Relaxed structures: Hf3ZrSe3STe4

A uniaxial stress strained Hf3ZrSe3STe4 along [010]. Positive strain is tensile. Indices refer to the conventional cell of the ordered crystal (Cm). The atoms and the rest of the lattice relaxed, so that the only stress is the imposed one.

Hf3ZrSe3STe4 (Cm), -0.8% uniaxial strain along [010], relaxed in PBE+D3(BJ) (VASP):
{"group": "Cm", "cell": {"a": 26.374, "b": 3.748, "c": 6.562, "beta": 103.83}, "sites": [["Hf", "2a", 0.2519, 0.5, 0.746], ["Hf", "2a", 0.2525, 0, 0.2461], ["Hf", "2a", 0.4926, 0, 0.504], ["S", "2a", 0.4388, 0, 0.7732], ["Se", "2a", 0.1916, 0.5, 0.0195], ["Se", "2a", 0.3128, 0.5, 0.4732], ["Se", "2a", 0.4332, 0.5, 0.2802], ["Te", "2a", 0.0651, 0.5, 0.2349], ["Te", "2a", 0.0669, 0, 0.7395], ["Te", "2a", 0.1796, 0, 0.5084], ["Te", "2a", 0.3247, 0, 0.9821], ["Zr", "2a", 0.4903, 0.5, 0.9929]]}

Hf3ZrSe3STe4 (Cm), +0.8% uniaxial strain along [010], relaxed in PBE+D3(BJ) (VASP):
{"group": "Cm", "cell": {"a": 26.328, "b": 3.808, "c": 6.541, "beta": 104.15}, "sites": [["Hf", "2a", 0.0074, 0.5, 0.4962], ["Hf", "2a", 0.2476, 0.5, 0.7541], ["Hf", "2a", 0.2482, 0, 0.2542], ["S", "2a", 0.0608, 0.5, 0.2256], ["Se", "2a", 0.0665, 0, 0.719], ["Se", "2a", 0.1875, 0, 0.5278], ["Se", "2a", 0.3082, 0, 0.9802], ["Te", "2a", 0.1757, 0.5, 0.0185], ["Te", "2a", 0.3201, 0.5, 0.4913], ["Te", "2a", 0.4333, 0.5, 0.2606], ["Te", "2a", 0.4351, 0, 0.765], ["Zr", "2a", 0.0098, 0, 0.0076]]}

Hf3ZrSe3STe4 (Cm), +1.6% uniaxial strain along [010], relaxed in PBE+D3(BJ) (VASP):
{"group": "Cm", "cell": {"a": 26.305, "b": 3.838, "c": 6.532, "beta": 104.34}, "sites": [["Hf", "2a", 0.0074, 0.5, 0.4962], ["Hf", "2a", 0.2476, 0.5, 0.7543], ["Hf", "2a", 0.2482, 0, 0.2543], ["S", "2a", 0.0606, 0.5, 0.225], ["Se", "2a", 0.0664, 0, 0.7186], ["Se", "2a", 0.1876, 0, 0.5281], ["Se", "2a", 0.3082, 0, 0.9803], ["Te", "2a", 0.1758, 0.5, 0.0187], ["Te", "2a", 0.32, 0.5, 0.4914], ["Te", "2a", 0.4333, 0.5, 0.2605], ["Te", "2a", 0.4352, 0, 0.7648], ["Zr", "2a", 0.0098, 0, 0.0078]]}

Hf3ZrSe3STe4 (Cm), +1.6% uniaxial strain along [010], other dimensions held, relaxed in PBE+D3(BJ) (VASP):
{"group": "Cm", "cell": {"a": 26.351, "b": 3.838, "c": 6.551, "beta": 103.99}, "sites": [["Hf", "2a", 0.0074, 0.5, 0.4958], ["Hf", "2a", 0.2476, 0.5, 0.7548], ["Hf", "2a", 0.2482, 0, 0.2547], ["S", "2a", 0.0602, 0.5, 0.223], ["Se", "2a", 0.0661, 0, 0.7169], ["Se", "2a", 0.188, 0, 0.53], ["Se", "2a", 0.3079, 0, 0.9794], ["Te", "2a", 0.1761, 0.5, 0.0206], ["Te", "2a", 0.3198, 0.5, 0.4902], ["Te", "2a", 0.4336, 0.5, 0.2619], ["Te", "2a", 0.4354, 0, 0.7657], ["Zr", "2a", 0.0097, 0, 0.007]]}
